Relaxed structures: IrPt2PdSi4

One point defect at a time was put into IrPt2PdSi4: Si vacancy (site 1 of 4); Ir-on-Pt antisite (next to 2 Pd, 2 Pt and 6 Si). The perfect cell has 32 atoms. Its lattice was held, and the atoms relaxed.

A neutral Si vacancy (site 1 of 4) in IrPt2PdSi4 (Pm), 32-atom cell, relaxed in PBE (VASP):
31
Lattice="-5.5391 0 -6.025 5.5799 0 -6.0632 5.5595 -7.1589 -0.0191" pbc="T T T"
Pd 2.833 -5.36 -10.284
Pd 2.781 -1.775 -10.237
Si 1.024 -3.569 -9.563
Si 0.973 0 -9.585
Si 4.591 -5.39 -8.61
Si -0.968 -1.769 -8.591
Pt 2.789 -3.602 -7.868
Pt -2.824 0 -7.92
Pt 2.79 0 -7.885
Pt 5.576 -3.581 -7.26
Pt -0.04 0 -7.264
Pt 0.017 -3.578 -7.241
Si 1.843 -5.436 -6.477
Si 7.323 -5.381 -6.544
Si 1.763 -1.778 -6.525
Si -3.716 -1.722 -6.458
Si 3.849 -3.645 -5.535
Si -1.71 -3.514 -5.516
Si 3.899 0 -5.536
Ir 5.578 -1.824 -4.858
Ir 0.018 -5.335 -4.839
Ir 5.604 -5.269 -4.845
Ir 0.044 -1.89 -4.826
Pd 2.76 -5.383 -4.193
Pd 2.812 -1.799 -4.24
Si 0.913 0 -3.621
Si 1.003 -3.59 -3.519
Si 4.606 -5.379 -2.621
Si -0.953 -1.78 -2.602
Pt 2.769 -3.557 -1.824
Pt -0.01 0 -1.2

A neutral Ir-on-Pt antisite (next to 2 Pd, 2 Pt and 6 Si) in IrPt2PdSi4 (Pm), 32-atom cell, relaxed in PBE (VASP):
32
Lattice="-5.5391 0 -6.025 5.5799 0 -6.0632 5.5595 -7.1589 -0.0191" pbc="T T T"
Pd 2.808 -5.365 -10.242
Pd 2.806 -1.801 -10.243
Si 0.963 -3.58 -9.598
Si 1.019 0 -9.545
Si 4.625 -5.367 -8.63
Si -0.935 -1.792 -8.611
Pt 2.777 -3.597 -7.9
Pt -2.77 0 -7.87
Ir 2.798 0 -7.869
Pt 5.569 -3.566 -7.25
Pt 0.01 -3.593 -7.231
Pt 0.012 0 -7.228
Si 7.363 -5.384 -6.557
Si 1.783 -5.367 -6.51
Si 1.803 -1.774 -6.537
Si 3.827 0 -5.575
Si -1.674 -3.582 -5.512
Si 3.886 -3.577 -5.531
Si -1.686 0 -5.506
Ir 0.007 -5.403 -4.856
Ir 5.586 -5.382 -4.889
Ir 0.026 -1.777 -4.87
Ir 5.567 -1.756 -4.875
Pd 2.785 -5.358 -4.199
Pd 2.787 -1.794 -4.198
Si 0.942 -3.579 -3.554
Si 0.972 0 -3.538
Si 4.582 -5.393 -2.582
Si -0.977 -1.766 -2.563
Pt 2.756 -3.562 -1.856
Pt 0.009 0 -1.184
Si 1.763 -1.792 -0.466
